Computed properties of ScTiPd6 (P4/mmm)

The starting structure is a calculated one from the Alexandria database (agm003774310).

The geometry is from r2SCAN (VASP, 450 eV cutoff) under symmetry constraints. Single-point runs followed with the hybrid HSE06 (VASP). Values from PBEsol (VASP) and the machine-learned potential PET-OMat-S follow a separate relaxation.

Computing times, on virtual CPUs of a shared Intel Xeon server
Method | k-points | One run
r2SCAN (VASP) | 10×10×5 | not given
r2SCAN (GPAW) | 10×10×5 | 8.6 min on 8 CPUs
PBEsol (VASP) | 10×10×5 | not given
TPSS (VASP) | 10×10×5 | not given
OFR2 (VASP) | 10×10×5 | not given
HSE06 (VASP) | 8×8×4 | not given
HSEsol (VASP) | 8×8×4 | not given
PET-OMat-S | n/a | under 1 s on 1 CPU
One run is the wall time to compute the 8-atom cell from scratch, at fixed geometry with those k-points, plus any analysis of its bands, orbitals and charges, which differs between methods. HSE06 (VASP) takes its exact exchange from every second k-point along each axis. HSEsol (VASP) takes its exact exchange from every second k-point along each axis.

HSE06 tends to make a metal's bands too wide and its moments too large, so a GGA is often nearer to measurement. The density of states is a broadened average over interpolated bands, and can be 20% or more from the value at the Fermi level itself.

Tetragonal, P4/mmm (No. 123), with a = 3.938 Å, c = 7.878 Å
Sc 1a (0, 0, 0)
Ti 1b (0, 0, 1/2)
Pd 1c (1/2, 1/2, 0), 1d (1/2, 1/2, 1/2), 4i (0, 1/2, 0.258)

Property | Method and value
Formation energy (eV/atom) | r2SCAN gives −0.784, PBEsol gives −0.782, PET-OMat-S gives −0.767
Volume per atom (Å³) | r2SCAN gives 15.27, PBEsol gives 14.87, PET-OMat-S gives 15.57
Bulk modulus (GPa) | PET-OMat-S gives 157
Density of states at E_F (states/eV per atom) | r2SCAN gives 0.50, HSE06 gives 0.19, PBEsol gives 0.53

It has no band gap in r2SCAN, and the states at the Fermi level are mainly Pd d. It has none in HSE06 or HSEsol either. With 13×13×7 k-points in place of 10×10×5, r2SCAN gives a density of states at E_F of 0.44 states/eV per atom.

At 0 K, PET-OMat-S finds no imaginary vibration in a supercell of 32 atoms.